Relaxed structures: Bi2Sb2S3Te3

In a sheet of Bi2Sb2S3Te3, one Sb atom in 4 (6-fold site) was replaced by Ti or Pb. All runs used one cell of 20 atoms, in which the atoms and the in-plane lattice relaxed.

Ti substituting for Sb (6-fold site) in a sheet of Bi2Sb2S3Te3, 1 in 4, spin-polarized, relaxed in PBE (VASP):
20
Lattice="-7.2455 4.1508 0 0 -8.3015 0 0 0 20.3513" pbc="T T F"
Te -2.502 -4.151 6.405
Te -2.696 0 6.662
S -5.89 -1.868 7.171
S -5.89 1.868 7.171
Sb -4.791 -4.151 8.173
Bi -1.206 -6.235 8.303
Bi -1.206 -2.067 8.303
Ti -4.989 0 8.342
Te -3.68 -1.999 10.252
Te -3.68 1.999 10.252
Te -7.197 -4.151 10.412
Te -7.091 0 10.368
Bi -2.501 -4.151 12.405
Bi -2.285 0 12.385
Sb -6.051 -1.993 12.568
Sb -6.051 1.993 12.568
S -1.085 -6.185 13.775
S -4.82 -4.151 13.793
S -1.085 -2.116 13.775
S -5.005 0 13.872

Pb substituting for Sb (6-fold site) in a sheet of Bi2Sb2S3Te3, 1 in 4, spin-polarized, relaxed in PBE (VASP):
20
Lattice="-7.3466 4.1935 0 0 -8.387 0 0 0 20.3513" pbc="T T F"
Te -2.442 0 6.447
Te -2.582 -4.194 6.489
S -6.154 -2.29 6.871
S -6.154 2.29 6.871
Sb -5.083 -4.194 8.109
Pb -4.96 0 8.247
Bi -1.241 -6.321 8.304
Bi -1.241 -2.066 8.304
Te -3.596 -6.268 10.445
Te -3.596 -2.119 10.445
Te -7.336 -4.194 10.456
Te -0.034 -4.194 10.506
Bi -2.453 0 12.406
Bi -2.324 -4.194 12.548
Sb -6.123 -2.101 12.58
Sb -6.123 2.101 12.58
S -0.975 -6.28 13.838
S -5.065 -4.194 13.844
S -0.975 -2.107 13.838
S -5.01 0 13.826
